Monoclinic Y4CoCuPd from first principles

Y4CoCuPd was built from Y4Ir2Pd (R-3m) by replacing 50% of the Ir by Co in an ordered pattern, then replacing Ir by Cu.

Structure relaxed by r2SCAN in our DFT code. Relaxed separately: the hybrid HSE06 (our DFT code) and PBEsol (our DFT code).

Computing times, on virtual CPUs of a shared AMD EPYC server
Method | k-points | One run
r2SCAN (our DFT code) | 7×4×4 | 75 s on 2 CPUs
PBEsol (our DFT code) | 7×4×4 | 83 s on 1 CPU
r2SCAN (our DFT code, second run) | 7×4×4 | 43 s on 2 CPUs
HSE06 (our DFT code) | 7×4×4 | 94 s on 8 CPUs
HSEsol+SOC (our DFT code) | 7×4×4 | 7.5 min on 16 CPUs
One run is the wall time to compute the 14-atom cell from scratch, at fixed geometry with those k-points, plus any analysis of its bands, orbitals and charges, which differs between methods.

The properties listed below are for a state with no moment on Co. HSE06 tends to make a metal's bands too wide and its moments too large, so a GGA is often nearer to measurement. The density of states is a broadened average over interpolated bands, and can be 20% or more from the value at the Fermi level itself.

data_Y4CoCuPd
_symmetry_space_group_name_H-M 'P2/m'
_symmetry_Int_Tables_number 10
_cell_length_a 8.361
_cell_length_b 4.794
_cell_length_c 8.411
_cell_angle_alpha 90
_cell_angle_beta 110.09
_cell_angle_gamma 90
loop_
_atom_site_label
_atom_site_fract_x
_atom_site_fract_y
_atom_site_fract_z
Y1 0.3851 0 0.1176
Y2 0.623 0.5 0.3631
Y3 0.8656 0.5 0.1259
Y4 0.1317 0 0.3814
Pd1 0 0 0
Pd2 0 0.5 0.5
Co1 0.2453 0 0.7485
Cu1 0.2477 0.5 0.2451

At 0 K, PBEsol finds no imaginary vibration at the zone centre, though the machine-learned potential SevenNet-l3i5 finds a vibration that is very soft or unstable.

Property | r2SCAN | HSE06 | PBEsol
Formation energy (eV/atom) | −0.270 | −0.267 | −0.288
Volume per atom (Å³) | 22.62 | 22.84 | 21.86
Bulk modulus (GPa) | 69 | n/a | 72
Density of states within 0.4 eV of E_F (states/eV per atom) | 0.72 | 0.58 | 0.81
Shear modulus (GPa) | 27 | n/a | 27
Debye temperature from elasticity (K) | 250 | n/a | 246

It has no band gap in r2SCAN. It has none in HSE06 or HSEsol+SOC either. GAM in the program VASP disagrees on the formation energy, giving −0.033 eV/atom.